Relaxed structures: TlSiS3

Biaxial strain was applied to TlSiS3 in the (0001) plane. Positive strain is tensile. Indices refer to the conventional cell of the ordered crystal (P-31m). The atoms and the rest of the lattice relaxed, so that the only stress is the imposed one.

TlSiS3 (P-31m), relaxed in r2SCAN+D3(BJ) (our DFT code):
{"group": "P-31m", "cell": {"a": 6.322, "c": 6.548}, "sites": [["S", "6k", 0, 0.3229, 0.2663], ["Si", "2e", 0, 0, 0.1754], ["Tl", "2c", "1/3", "2/3", 0]]}

TlSiS3 (P-31m), relaxed in vdW-DF3-opt1 (Quantum ESPRESSO):
{"group": "P-31m", "cell": {"a": 6.337, "c": 6.423}, "sites": [["S", "6k", 0, 0.3236, 0.275], ["Si", "2e", 0, 0, 0.1799], ["Tl", "2c", "1/3", "2/3", 0]]}

TlSiS3 (P-31m), relaxed in HSE06+D3(BJ) (our DFT code):
{"group": "P-31m", "cell": {"a": 6.241, "c": 6.351}, "sites": [["S", "6k", 0, 0.3264, 0.2714], ["Si", "2e", 0, 0, 0.179], ["Tl", "2c", "1/3", "2/3", 0]]}

TlSiS3 (P-31m), +0.5% biaxial strain in the (0001) plane, relaxed in r2SCAN+D3(BJ) (our DFT code):
{"group": "P-31m", "cell": {"a": 6.353, "c": 6.532}, "sites": [["S", "6k", 0, 0.322, 0.2661], ["Si", "2e", 0, 0, 0.1758], ["Tl", "2c", "1/3", "2/3", 0]]}

TlSiS3 (P-31m), +0.5% biaxial strain in the (0001) plane, relaxed in rVV10 (our DFT code):
{"group": "P-31m", "cell": {"a": 6.484, "c": 6.491}, "sites": [["S", "6k", 0, 0.318, 0.275], ["Si", "2e", 0, 0, 0.1799], ["Tl", "2c", "1/3", "2/3", 0]]}

TlSiS3 (P-31m), +0.5% biaxial strain in the (0001) plane, relaxed in vdW-DF3-opt1 (Quantum ESPRESSO):
{"group": "P-31m", "cell": {"a": 6.369, "c": 6.404}, "sites": [["S", "6k", 0, 0.3226, 0.2749], ["Si", "2e", 0, 0, 0.1804], ["Tl", "2c", "1/3", "2/3", 0]]}

TlSiS3 (P-31m), +0.5% biaxial strain in the (0001) plane, relaxed in r2SCAN+D4 (VASP):
{"group": "P-31m", "cell": {"a": 6.359, "c": 6.564}, "sites": [["S", "6k", 0, 0.3214, 0.2648], ["Si", "2e", 0, 0, 0.1751], ["Tl", "2c", "1/3", "2/3", 0]]}

TlSiS3 (P-31m), +0.5% biaxial strain in the (0001) plane, relaxed in HSE06+D3(BJ) (our DFT code):
{"group": "P-31m", "cell": {"a": 6.272, "c": 6.334}, "sites": [["S", "6k", 0, 0.3255, 0.2712], ["Si", "2e", 0, 0, 0.1794], ["Tl", "2c", "1/3", "2/3", 0]]}

TlSiS3 (P-31m), +1% biaxial strain in the (0001) plane, relaxed in r2SCAN+D3(BJ) (our DFT code):
{"group": "P-31m", "cell": {"a": 6.385, "c": 6.515}, "sites": [["S", "6k", 0, 0.321, 0.266], ["Si", "2e", 0, 0, 0.1762], ["Tl", "2c", "1/3", "2/3", 0]]}

TlSiS3 (P-31m), +1% biaxial strain in the (0001) plane, relaxed in rVV10 (our DFT code):
{"group": "P-31m", "cell": {"a": 6.517, "c": 6.472}, "sites": [["S", "6k", 0, 0.317, 0.2751], ["Si", "2e", 0, 0, 0.1804], ["Tl", "2c", "1/3", "2/3", 0]]}

TlSiS3 (P-31m), +1% biaxial strain in the (0001) plane, relaxed in vdW-DF3-opt1 (Quantum ESPRESSO):
{"group": "P-31m", "cell": {"a": 6.401, "c": 6.384}, "sites": [["S", "6k", 0, 0.3216, 0.2749], ["Si", "2e", 0, 0, 0.1809], ["Tl", "2c", "1/3", "2/3", 0]]}

TlSiS3 (P-31m), +1% biaxial strain in the (0001) plane, relaxed in r2SCAN+D4 (VASP):
{"group": "P-31m", "cell": {"a": 6.391, "c": 6.547}, "sites": [["S", "6k", 0, 0.3204, 0.2647], ["Si", "2e", 0, 0, 0.1755], ["Tl", "2c", "1/3", "2/3", 0]]}

TlSiS3 (P-31m), +1% biaxial strain in the (0001) plane, relaxed in HSE06+D3(BJ) (our DFT code):
{"group": "P-31m", "cell": {"a": 6.303, "c": 6.317}, "sites": [["S", "6k", 0, 0.3246, 0.2709], ["Si", "2e", 0, 0, 0.1797], ["Tl", "2c", "1/3", "2/3", 0]]}

TlSiS3 (P-31m), +1.5% biaxial strain in the (0001) plane, relaxed in r2SCAN+D3(BJ) (our DFT code):
{"group": "P-31m", "cell": {"a": 6.416, "c": 6.498}, "sites": [["S", "6k", 0, 0.32, 0.2658], ["Si", "2e", 0, 0, 0.1766], ["Tl", "2c", "1/3", "2/3", 0]]}

TlSiS3 (P-31m), +1.5% biaxial strain in the (0001) plane, relaxed in rVV10 (our DFT code):
{"group": "P-31m", "cell": {"a": 6.549, "c": 6.455}, "sites": [["S", "6k", 0, 0.3159, 0.2751], ["Si", "2e", 0, 0, 0.1808], ["Tl", "2c", "1/3", "2/3", 0]]}

TlSiS3 (P-31m), +1.5% biaxial strain in the (0001) plane, relaxed in LDA (GPAW):
{"group": "P-31m", "cell": {"a": 6.343, "c": 6.24}, "sites": [["S", "6k", 0, 0.3237, 0.2755], ["Si", "2e", 0, 0, 0.1829], ["Tl", "2c", "1/3", "2/3", 0]]}

TlSiS3 (P-31m), +1.5% biaxial strain in the (0001) plane, relaxed in vdW-DF3-opt1 (Quantum ESPRESSO):
{"group": "P-31m", "cell": {"a": 6.432, "c": 6.365}, "sites": [["S", "6k", 0, 0.3206, 0.275], ["Si", "2e", 0, 0, 0.1814], ["Tl", "2c", "1/3", "2/3", 0]]}

TlSiS3 (P-31m), +1.5% biaxial strain in the (0001) plane, relaxed in r2SCAN+D4 (VASP):
{"group": "P-31m", "cell": {"a": 6.422, "c": 6.531}, "sites": [["S", "6k", 0, 0.3194, 0.2646], ["Si", "2e", 0, 0, 0.1759], ["Tl", "2c", "1/3", "2/3", 0]]}

TlSiS3 (P-31m), +1.5% biaxial strain in the (0001) plane, relaxed in HSE06+D3(BJ) (our DFT code):
{"group": "P-31m", "cell": {"a": 6.334, "c": 6.3}, "sites": [["S", "6k", 0, 0.3237, 0.2707], ["Si", "2e", 0, 0, 0.1801], ["Tl", "2c", "1/3", "2/3", 0]]}

TlSiS3 (P-31m), +1.5% biaxial strain in the (0001) plane, other dimensions held, relaxed in r2SCAN+D3(BJ) (our DFT code):
{"group": "P-31m", "cell": {"a": 6.416, "c": 6.548}, "sites": [["S", "6k", 0, 0.32, 0.2641], ["Si", "2e", 0, 0, 0.1754], ["Tl", "2c", "1/3", "2/3", 0]]}

TlSiS3 (P-31m), +1.5% biaxial strain in the (0001) plane, other dimensions held, relaxed in rVV10 (our DFT code):
{"group": "P-31m", "cell": {"a": 6.549, "c": 6.513}, "sites": [["S", "6k", 0, 0.3159, 0.2731], ["Si", "2e", 0, 0, 0.1795], ["Tl", "2c", "1/3", "2/3", 0]]}

TlSiS3 (P-31m), +1.5% biaxial strain in the (0001) plane, other dimensions held, relaxed in vdW-DF3-opt1 (Quantum ESPRESSO):
{"group": "P-31m", "cell": {"a": 6.432, "c": 6.424}, "sites": [["S", "6k", 0, 0.3206, 0.2727], ["Si", "2e", 0, 0, 0.18], ["Tl", "2c", "1/3", "2/3", 0]]}

TlSiS3 (P-31m), +1.5% biaxial strain in the (0001) plane, other dimensions held, relaxed in r2SCAN+D4 (VASP):
{"group": "P-31m", "cell": {"a": 6.422, "c": 6.581}, "sites": [["S", "6k", 0, 0.3194, 0.2628], ["Si", "2e", 0, 0, 0.1747], ["Tl", "2c", "1/3", "2/3", 0]]}

TlSiS3 (P-31m), +1.5% biaxial strain in the (0001) plane, other dimensions held, relaxed in HSE06+D3(BJ) (our DFT code):
{"group": "P-31m", "cell": {"a": 6.334, "c": 6.35}, "sites": [["S", "6k", 0, 0.3237, 0.269], ["Si", "2e", 0, 0, 0.1789], ["Tl", "2c", "1/3", "2/3", 0]]}
